Ba3SrSi6 (Amm2)

This crystal was modelled from Sr2Si3 (Cmcm) by replacing 75% of the Sr by Ba in an ordered pattern.

How was it computed?
r2SCAN: meta-GGA DFT (VASP), gave the structure
HSE06: hybrid DFT (VASP), at the r2SCAN geometry
PBEsol: plane-wave DFT (Quantum ESPRESSO), relaxed for itself
PET-OMat-S: machine-learned potential, relaxed for itself

Computing times, on virtual CPUs of a shared AMD EPYC server
Method | k-points | One run
r2SCAN (VASP) | 8×7×7 | not given
r2SCAN (GPAW) | 8×7×7 | 12 min on 8 CPUs
PBEsol (Quantum ESPRESSO) | 8×7×7 | not given
HSE06 (VASP) | 8×6×6 | not given
PET-OMat-S | n/a | under 1 s on 1 CPU
One run is the wall time to compute the 10-atom cell from scratch, at fixed geometry with those k-points, plus any analysis of its bands, orbitals and charges, which differs between methods. HSE06 (VASP) takes its exact exchange from every second k-point along each axis.

HSE06 tends to make a metal's bands too wide and its moments too large, so a GGA is often nearer to measurement. The density of states is a broadened average over interpolated bands, and can be 20% or more from the value at the Fermi level itself.

What does the calculation predict?
Method | Formation energy (eV/atom) | Volume per atom (Å³) | Density of states within 0.4 eV of E_F (states/eV per atom)
r2SCAN | −0.463 | 26.82 | 0.44
HSE06 | n/a | n/a | 0.37
PBEsol | −0.462 | 25.88 | 0.48
PET-OMat-S | −0.377 | 27.12 | n/a

It has no band gap in r2SCAN. It has none in HSE06 either.

What is known of its stability?
At 0 K, PET-OMat-S finds it unstable, with imaginary vibration at the zone centre (down to 75i cm⁻¹).

Where are the atoms?
data_Ba3SrSi6
_symmetry_space_group_name_H-M 'Amm2'
_symmetry_Int_Tables_number 38
_cell_length_a 4.064
_cell_length_b 5.078
_cell_length_c 25.989
_cell_angle_alpha 90
_cell_angle_beta 90
_cell_angle_gamma 90
loop_
_atom_site_label
_atom_site_fract_x
_atom_site_fract_y
_atom_site_fract_z
Si1 0 0 0.6156
Si2 0.5 0 0.3835
Si3 0 0 0.5232
Si4 0.5 0 0.4764
Si5 0 0 0.3321
Si6 0.5 0 0.666
Ba1 0 0 0.93
Ba2 0.5 0 0.0697
Ba3 0 0 0.2026
Sr1 0.5 0 0.801